Computed properties of LaMoGeN (P4/nmm)

This crystal was modelled from LaIrGeN (P4/nmm) by replacing Ir by Mo.

Method
The geometry is from PBEsol (our DFT code, 420 eV cutoff) under symmetry constraints. Values from the hybrid HSE06 (our DFT code), the machine-learned potential PET-OMat-S and r2SCAN (our DFT code) follow a separate relaxation.

Computing times, on virtual CPUs of a shared AMD EPYC server
Method | k-points | One run
PBEsol (our DFT code) | 9×9×4 | 26 s on 1 CPU
r2SCAN (our DFT code) | 9×9×4 | 44 s on 1 CPU
TM (VASP) | 9×9×4 | not given
HSE06 (our DFT code) | 7×7×3 | 83 s on 2 CPUs
PET-OMat-S | n/a | under 1 s on 1 CPU
PBEsol+DMFT (w2dynamics) | 10×10×4 | not given
One run is the wall time to compute the 8-atom cell from scratch, at fixed geometry with those k-points, plus any analysis of its bands, orbitals and charges, which differs between methods. DMFT's k-points and times are for primitive cells, which can have fewer atoms, and one run covers its bands and all the iterations of its loop.

PBEsol: This metal's shear constants change too much with the k-mesh or smearing to give. HSE06 tends to make a metal's bands too wide and its moments too large, so a GGA is often nearer to measurement. The density of states is a broadened average over interpolated bands, and can be 20% or more from the value at the Fermi level itself.

Structure
The crystal is tetragonal (P4/nmm). Its primitive cell in fractional coordinates:
a, b, c = 3.856, 3.856, 9.264 Å; α, β, γ = 90°, 90°, 90°
N 0.5 0 0.6139
N 0 0.5 0.3861
Ge 0.5 0 0.8184
Ge 0 0.5 0.1816
La 0.5 0 0.3576
La 0 0.5 0.6424
Mo 0 0 0
Mo 0.5 0.5 0

Stability
At 0 K, PBEsol finds an imaginary vibration in a supercell of 256 atoms, which may only come from too few k-points.

Properties
Method | Formation energy (eV/atom) | Volume per atom (Å³) | Density of states at E_F (states/eV per atom)
PBEsol | −0.735 | 17.22 | 0.45
HSE06 | −0.724 | 17.45 | 0.15
PET-OMat-S | −0.696 | 17.77 | n/a
r2SCAN | −0.791 | 17.69 | 0.32

It has no band gap in PBEsol, and the states at the Fermi level are mainly Mo d. It has none in HSE06 either. Dynamical mean-field theory (PBEsol+DMFT in w2dynamics; U = 3.7 eV and J = 0.53 eV on Mo d; a static U of 6 eV on N p; no 4f states) describes the paramagnet at 600 K. Such results depend on U and J, and some true Mott insulators stay metals. The paramagnet is a Fermi liquid. It has a mass enhancement of 1.1 and no large unscreened d moment.